GeBi2Se4 (R-3m)

The starting structure is that of GeSb2Te4 (R-3m), with Sb replaced by Bi and Te replaced by Se. Relaxed with rev-vdW-DF2 (Quantum ESPRESSO) in place of rev-vdW-DF2 (VASP), this cell has proportions that differ by 3%, so its geometry is uncertain.

rev-vdW-DF2: plane-wave DFT (VASP), gave the structure

Computing times, on virtual CPUs of a shared AMD EPYC server
Method | k-points | One run
rev-vdW-DF2 (VASP) | 11×11×11 | 2.8 min on 8 CPUs
One run is the wall time to compute the 7-atom cell from scratch, at fixed geometry with those k-points, plus any analysis of its bands, orbitals and charges, which differs between methods.

The density of states is a broadened average over interpolated bands, and can be 20% or more from the value at the Fermi level itself.

The crystal is trigonal, R-3m (No. 166, hexagonal axes), with a = 3.936 Å, c = 40.177 Å. Its sites are Ge 3a (0, 0, 0); Se 6c (0, 0, 0.4206), 6c (0, 0, 0.2962); Bi 6c (0, 0, 0.1316).

Property | rev-vdW-DF2
Formation energy (eV/atom) | −0.086
Volume per atom (Å³) | 25.67
Density of states at E_F (states/eV per atom) | 0.45

It has no band gap in rev-vdW-DF2, and the states at the Fermi level are mainly Se p and Bi p. r2SCAN+rVV10 in the program VASP has no result, as it relaxes the parent to another structure. The tight-binding model GFN1-xTB has no result, as it relaxes the crystal to another structure.

At 0 K, local-orbital LDA in the program CP2K finds no imaginary vibration at the zone centre.